Relaxed structures: Ga3InP4

One point defect at a time was put into Ga3InP4: P-on-In antisite; Ga vacancy; O interstitial. The perfect cell has 32 atoms. Its lattice was held, and the atoms relaxed.

A neutral P-on-In antisite in Ga3InP4 (P-43m), 32-atom cell, relaxed in PBEsol (Quantum ESPRESSO):
{"group": "I-43m", "cell": {"a": 11.094}, "sites": [["Ga", "24g", 0.0015, 0.2484, 0.2484], ["In", "6b", 0, 0, 0.5], ["P", "2a", 0, 0, 0], ["P", "8c", 0.1256, 0.1256, 0.8744], ["P", "24g", 0.1292, 0.3688, 0.6312]]}

A neutral Ga vacancy in Ga3InP4 (P-43m), 32-atom cell, spin-polarized, relaxed in PBEsol (Quantum ESPRESSO):
{"group": "I-42m", "cell": {"a": 11.094, "c": 11.094}, "sites": [["Ga", "2b", 0, 0, 0.5], ["Ga", "4c", 0, 0.5, 0], ["Ga", "16j", 0.0019, 0.2468, 0.7458], ["In", "8i", 0.2354, 0.2354, 0.9977], ["P", "8i", 0.1024, 0.1024, 0.8659], ["P", "8i", 0.126, 0.126, 0.3767], ["P", "16j", 0.1176, 0.3763, 0.1303]]}

A neutral O interstitial in Ga3InP4 (P-43m), 32-atom cell, relaxed in PBEsol (Quantum ESPRESSO):
33
Lattice="5.5469 5.5469 5.5469 -5.5469 5.5469 -5.5469 -5.5469 -5.5469 5.5469" pbc="T T T"
O -6.543 3.737 -2.963
Ga -5.266 2.494 -2.489
P -3.95 4.066 -1.357
Ga -8.264 2.735 -0.015
In -5.52 5.486 -0.034
Ga -2.789 8.282 -0.029
Ga -2.665 2.753 0.059
P -1.686 -1.202 1.284
P -9.605 1.407 1.444
P -4.196 1.546 1.407
P -6.984 4.099 1.434
P -4.077 6.933 1.438
P -1.365 4.072 1.477
Ga -2.927 0.149 2.731
Ga -8.267 -0.037 2.772
Ga 0.045 2.73 2.783
Ga -5.582 2.809 2.795
Ga -2.733 5.497 2.772
P -4.047 -1.471 4.076
P -6.961 1.413 4.114
P -1.421 1.4 4.082
P -4.065 4.067 4.109
P 1.47 4.077 4.084
P -1.4 6.838 4.188
In -5.511 -0.058 5.527
Ga -2.712 2.743 5.539
In -5.493 5.545 5.512
In 0.046 5.435 5.614
P -4.05 1.387 6.956
P -1.408 4.029 7.028
Ga -2.74 -0.025 8.307
Ga 0.048 2.721 8.332
P -1.414 1.417 9.644
